Relaxed structures: Tl3TaS3Se

In Tl3TaS3Se, one Tl atom in 12 was replaced by Cd, In or Hg. All runs used one cell of 32 atoms, in which the atoms and the lattice relaxed.

Tl3TaS3Se (R3m), relaxed in HSE06:
{"group": "R3m", "cell": {"a": 10.95, "c": 7.045}, "sites": [["S", "9b", 0.2218, 0.4435, 0.4358], ["Se", "3a", 0, 0, 0.31], ["Ta", "3a", 0, 0, 0.654], ["Tl", "9b", 0.0252, 0.5126, 0.6828]]}

Tl3TaS3Se (R3m), relaxed in PBEsol:
{"group": "R3m", "cell": {"a": 10.602, "c": 6.914}, "sites": [["S", "9b", 0.2183, 0.4366, 0.4376], ["Se", "3a", 0, 0, 0.3022], ["Ta", "3a", 0, 0, 0.6525], ["Tl", "9b", 0.0234, 0.5117, 0.684]]}

Tl3TaS3Se (R3m), relaxed in r2SCAN+rVV10:
{"group": "R3m", "cell": {"a": 10.677, "c": 6.967}, "sites": [["S", "9b", 0.2187, 0.4374, 0.4366], ["Se", "3a", 0, 0, 0.3056], ["Ta", "3a", 0, 0, 0.6537], ["Tl", "9b", 0.0218, 0.5109, 0.6836]]}

Cd substituting for Tl in Tl3TaS3Se (R3m), 1 in 12, spin-polarized, relaxed in HSE06 (doubtful: the result may have an error that comes from the set-up or the analysis):
32
Lattice="-5.551 9.2991 -0.0839 5.551 9.2991 -0.0839 0 6.2838 -9.3715" pbc="T T T"
Se 0 18.594 -9.42
Ta 0 12.438 -9.334
S -3.722 14.641 -7.822
S 3.722 14.641 -7.822
S 0 8.561 -7.59
Tl 0 15.794 -7.334
Tl -2.841 10.705 -7.032
Tl 2.841 10.705 -7.032
Ta 0 6.391 -6.913
Se 0 12.524 -6.91
S 0 20.685 -5.634
S -1.831 17.516 -5.492
S 1.831 17.516 -5.492
Tl -2.542 13.915 -4.91
Tl 2.542 13.915 -4.91
Cd 0 9.477 -4.764
Ta 0 18.608 -4.731
Se 0 6.498 -4.476
S -1.802 11.178 -3.337
S 1.802 11.178 -3.337
S 0 14.412 -3.204
Tl 0 3.422 -2.607
Tl -2.567 7.719 -2.456
Tl 2.567 7.719 -2.456
Ta 0 12.272 -2.466
Se 0 18.708 -2.309
S -1.848 5.104 -0.753
S 1.848 5.104 -0.753
S 0 8.257 -0.794
Tl -3.073 10.885 -0.27
Tl 3.073 10.885 -0.27
Tl 0 15.658 -0.189

Cd substituting for Tl in Tl3TaS3Se (R3m), 1 in 12, spin-polarized, relaxed in PBEsol:
32
Lattice="-5.391 8.9802 -0.061 5.391 8.9802 -0.061 0 6.0471 -9.156" pbc="T T T"
Ta 0 11.965 -9.086
Se 0 17.949 -9.103
S -3.561 14.065 -7.631
S 3.561 14.065 -7.631
S 0 8.306 -7.43
Tl 0 15.212 -7.118
Tl -2.789 10.347 -6.907
Tl 2.789 10.347 -6.907
Ta 0 6.136 -6.745
Se 0 12.048 -6.662
S 0 20.03 -5.504
S -1.829 16.871 -5.343
S 1.829 16.871 -5.343
Cd 0 9.191 -4.721
Tl -2.521 13.441 -4.748
Tl 2.521 13.441 -4.748
Ta 0 17.961 -4.576
Se 0 6.304 -4.314
S -1.799 10.735 -3.253
S 1.799 10.735 -3.253
S 0 13.962 -3.107
Tl 0 3.313 -2.571
Tl -2.513 7.467 -2.374
Tl 2.513 7.467 -2.374
Ta 0 11.826 -2.363
Se 0 18.073 -2.157
S 0 8.02 -0.755
S -1.853 4.893 -0.746
S 1.853 4.893 -0.746
Tl -2.974 10.515 -0.236
Tl 2.974 10.515 -0.236
Tl 0 15.121 -0.189

Cd substituting for Tl in Tl3TaS3Se (R3m), 1 in 12, spin-polarized, relaxed in r2SCAN:
32
Lattice="-5.4972 9.2012 -0.0772 5.4972 9.2012 -0.0772 0 6.2114 -9.3245" pbc="T T T"
Ta 0 12.291 -9.278
Se 0 18.393 -9.34
S -3.659 14.457 -7.778
S 3.659 14.457 -7.778
S 0 8.487 -7.536
Tl 0 15.616 -7.286
Tl -2.819 10.609 -7.02
Tl 2.819 10.609 -7.02
Ta 0 6.305 -6.878
Se 0 12.38 -6.852
S 0 20.493 -5.612
S -1.835 17.319 -5.454
S 1.835 17.319 -5.454
Tl -2.552 13.78 -4.871
Tl 2.552 13.78 -4.871
Cd 0 9.39 -4.766
Ta 0 18.414 -4.697
Se 0 6.437 -4.44
S -1.799 11.03 -3.315
S 1.799 11.03 -3.315
S 0 14.279 -3.179
Tl 0 3.391 -2.61
Tl -2.567 7.638 -2.431
Tl 2.567 7.638 -2.431
Ta 0 12.136 -2.437
Se 0 18.519 -2.271
S 0 8.184 -0.788
S -1.856 5.033 -0.745
S 1.856 5.033 -0.745
Tl -3.036 10.773 -0.259
Tl 3.036 10.773 -0.259
Tl 0 15.481 -0.192

In substituting for Tl in Tl3TaS3Se (R3m), 1 in 12, relaxed in HSE06 (doubtful: the result may have an error that comes from the set-up or the analysis):
32
Lattice="-5.4964 9.5044 0.012 5.4964 9.5044 0.012 0 6.3242 -9.3555" pbc="T T T"
Ta 0 12.65 -9.245
Se 0 18.992 -9.163
S 0 8.443 -7.717
S -3.664 14.779 -7.722
S 3.664 14.779 -7.722
Tl -2.961 10.89 -7.098
Tl 2.961 10.89 -7.098
Tl 0 16.104 -7.142
Ta 0 6.328 -6.909
Se 0 12.657 -6.819
S -1.825 17.912 -5.383
S 1.825 17.912 -5.383
S 0 21.084 -5.392
Tl -2.525 14.164 -4.814
Tl 2.525 14.164 -4.814
In 0 9.988 -4.675
Ta 0 18.976 -4.563
Se 0 6.3 -4.489
S -1.797 11.604 -3.095
S 1.797 11.604 -3.095
S 0 14.8 -3.028
Tl 0 3.462 -2.466
Tl -2.462 7.797 -2.475
Tl 2.462 7.797 -2.475
Ta 0 12.686 -2.225
Se 0 18.991 -2.14
S -1.828 5.276 -0.72
S 1.828 5.276 -0.72
S 0 8.443 -0.7
Tl -3.053 10.924 -0.097
Tl 3.053 10.924 -0.097
Tl 0 16.074 -0.097

In substituting for Tl in Tl3TaS3Se (R3m), 1 in 12, relaxed in PBEsol:
32
Lattice="-5.3146 9.1501 0.0051 5.3146 9.1501 0.0051 0 6.095 -9.1895" pbc="T T T"
Ta 0 12.179 -9.083
Se 0 18.272 -8.965
S -3.479 14.206 -7.612
S 3.479 14.206 -7.612
S 0 8.233 -7.543
Tl -2.828 10.544 -6.988
Tl 2.828 10.544 -6.988
Tl 0 15.449 -7.012
Ta 0 6.098 -6.791
Se 0 12.181 -6.66
S -1.828 17.224 -5.303
S 1.828 17.224 -5.303
S 0 20.393 -5.32
In 0 9.402 -4.674
Tl -2.47 13.628 -4.715
Tl 2.47 13.628 -4.715
Ta 0 18.285 -4.488
Se 0 6.134 -4.374
S -1.795 11.097 -3.06
S 1.795 11.097 -3.06
S 0 14.293 -3.012
Tl 0 3.291 -2.448
Tl -2.451 7.551 -2.413
Tl 2.451 7.551 -2.413
Ta 0 12.181 -2.198
Se 0 18.305 -2.066
S -1.831 5.038 -0.724
S 1.831 5.038 -0.724
S 0 8.201 -0.698
Tl -2.88 10.599 -0.117
Tl 2.88 10.599 -0.117
Tl 0 15.455 -0.11

In substituting for Tl in Tl3TaS3Se (R3m), 1 in 12, relaxed in r2SCAN:
32
Lattice="-5.4342 9.3777 0.0052 5.4342 9.3777 0.0052 0 6.2466 -9.3371" pbc="T T T"
Ta 0 12.482 -9.237
Se 0 18.73 -9.148
S 0 8.387 -7.689
S -3.595 14.582 -7.714
S 3.595 14.582 -7.714
Tl -2.896 10.777 -7.096
Tl 2.896 10.777 -7.096
Tl 0 15.844 -7.131
Ta 0 6.261 -6.9
Se 0 12.491 -6.808
S -1.831 17.662 -5.381
S 1.831 17.662 -5.381
S 0 20.845 -5.395
Tl -2.528 13.988 -4.803
Tl 2.528 13.988 -4.803
In 0 9.777 -4.69
Ta 0 18.73 -4.57
Se 0 6.252 -4.478
S -1.799 11.417 -3.1
S 1.799 11.417 -3.1
S 0 14.626 -3.033
Tl 0 3.373 -2.475
Tl -2.487 7.715 -2.463
Tl 2.487 7.715 -2.463
Ta 0 12.506 -2.234
Se 0 18.746 -2.142
S -1.836 5.182 -0.722
S 1.836 5.182 -0.722
S 0 8.358 -0.704
Tl -2.971 10.822 -0.112
Tl 2.971 10.822 -0.112
Tl 0 15.837 -0.095

Hg substituting for Tl in Tl3TaS3Se (R3m), 1 in 12, spin-polarized, relaxed in HSE06 (doubtful: the result may have an error that comes from the set-up or the analysis):
32
Lattice="-5.5336 9.358 -0.0604 5.5336 9.358 -0.0604 0 6.3047 -9.392" pbc="T T T"
Ta 0 12.516 -9.358
Se 0 18.715 -9.424
Tl 0 22.013 -9.447
S 0 8.527 -7.88
S -3.714 14.716 -7.844
S 3.714 14.716 -7.844
Tl 0 15.908 -7.369
Ta 0 6.451 -7.006
Tl -2.705 10.709 -6.985
Tl 2.705 10.709 -6.985
Se 0 12.633 -6.932
S 0 20.779 -5.641
S -1.832 17.596 -5.46
S 1.832 17.596 -5.46
Tl -2.521 14.053 -4.924
Tl 2.521 14.053 -4.924
Ta 0 18.709 -4.728
Se 0 6.535 -4.542
Hg 0 9.389 -4.346
S -1.854 11.371 -3.26
S 1.854 11.371 -3.26
S 0 14.567 -3.152
Tl 0 3.4 -2.614
Tl -2.659 7.703 -2.409
Tl 2.659 7.703 -2.409
Ta 0 12.418 -2.444
Se 0 18.835 -2.306
S 0 8.302 -0.831
S -1.846 5.139 -0.726
S 1.846 5.139 -0.726
Tl -3.009 10.909 -0.274
Tl 3.009 10.909 -0.274

Hg substituting for Tl in Tl3TaS3Se (R3m), 1 in 12, spin-polarized, relaxed in PBEsol (doubtful: the result may have an error that comes from the set-up or the analysis):
32
Lattice="-5.3783 8.9952 -0.0438 5.3783 8.9952 -0.0438 0 6.0449 -9.187" pbc="T T T"
Ta 0 11.989 -9.11
Se 0 17.989 -9.133
S 0 8.263 -7.667
S -3.568 14.087 -7.639
S 3.568 14.087 -7.639
Tl 0 15.244 -7.143
Tl -2.717 10.323 -6.891
Tl 2.717 10.323 -6.891
Ta 0 6.179 -6.788
Se 0 12.078 -6.683
S 0 20.039 -5.496
S -1.829 16.875 -5.334
S 1.829 16.875 -5.334
Tl -2.506 13.477 -4.755
Tl 2.506 13.477 -4.755
Hg 0 9.123 -4.577
Ta 0 17.972 -4.573
Se 0 6.236 -4.335
S -1.861 10.844 -3.178
S 1.861 10.844 -3.178
S 0 14.02 -3.081
Tl 0 3.281 -2.558
Tl -2.521 7.463 -2.375
Tl 2.521 7.463 -2.375
Ta 0 11.88 -2.357
Se 0 18.082 -2.154
S 0 8.041 -0.764
S -1.852 4.912 -0.725
S 1.852 4.912 -0.725
Tl -2.93 10.498 -0.231
Tl 2.93 10.498 -0.231
Tl 0 15.146 -0.131

Hg substituting for Tl in Tl3TaS3Se (R3m), 1 in 12, spin-polarized, relaxed in r2SCAN (doubtful: the result may have an error that comes from the set-up or the analysis):
32
Lattice="-5.477 9.2677 -0.0583 5.477 9.2677 -0.0583 0 6.2422 -9.3433" pbc="T T T"
Se 0 18.547 -9.355
Tl 0 21.797 -9.433
Ta 0 12.393 -9.302
S 0 8.466 -7.802
S -3.653 14.554 -7.805
S 3.653 14.554 -7.805
Tl 0 15.743 -7.32
Ta 0 6.372 -6.956
Tl -2.685 10.62 -6.97
Tl 2.685 10.62 -6.97
Se 0 12.508 -6.874
S 0 20.605 -5.615
S -1.835 17.416 -5.433
S 1.835 17.416 -5.433
Tl -2.531 13.913 -4.891
Tl 2.531 13.913 -4.891
Ta 0 18.53 -4.698
Se 0 6.423 -4.492
Hg 0 9.292 -4.393
S -1.863 11.248 -3.239
S 1.863 11.248 -3.239
S 0 14.445 -3.137
Tl 0 3.362 -2.597
Tl -2.632 7.647 -2.402
Tl 2.632 7.647 -2.402
Ta 0 12.293 -2.428
Se 0 18.647 -2.273
S 0 8.246 -0.823
S -1.854 5.081 -0.719
S 1.854 5.081 -0.719
Tl -2.971 10.816 -0.262
Tl 2.971 10.816 -0.262

Hg substituting for Tl in Tl3TaS3Se (R3m), 1 in 12, spin-polarized, relaxed in r2SCAN+rVV10 (doubtful: the result may have an error that comes from the set-up or the analysis):
32
Lattice="-5.4025 9.1206 -0.0569 5.4025 9.1206 -0.0569 0 6.1423 -9.2452" pbc="T T T"
Ta 0 12.191 -9.195
Se 0 18.257 -9.226
S 0 8.362 -7.704
S -3.583 14.299 -7.707
S 3.583 14.299 -7.707
Tl 0 15.472 -7.21
Ta 0 6.265 -6.854
Tl -2.695 10.485 -6.936
Tl 2.695 10.485 -6.936
Se 0 12.283 -6.769
S 0 20.322 -5.553
S -1.834 17.139 -5.386
S 1.834 17.139 -5.386
Tl -2.532 13.67 -4.807
Tl 2.532 13.67 -4.807
Ta 0 18.244 -4.64
Hg 0 9.189 -4.522
Se 0 6.309 -4.396
S -1.862 11.028 -3.206
S 1.862 11.028 -3.206
S 0 14.22 -3.116
Tl 0 3.309 -2.56
Tl -2.579 7.548 -2.389
Tl 2.579 7.548 -2.389
Ta 0 12.073 -2.396
Se 0 18.342 -2.217
S 0 8.147 -0.8
S -1.856 4.994 -0.725
S 1.856 4.994 -0.725
Tl -2.917 10.638 -0.242
Tl 2.917 10.638 -0.242
Tl 0 15.324 -0.128
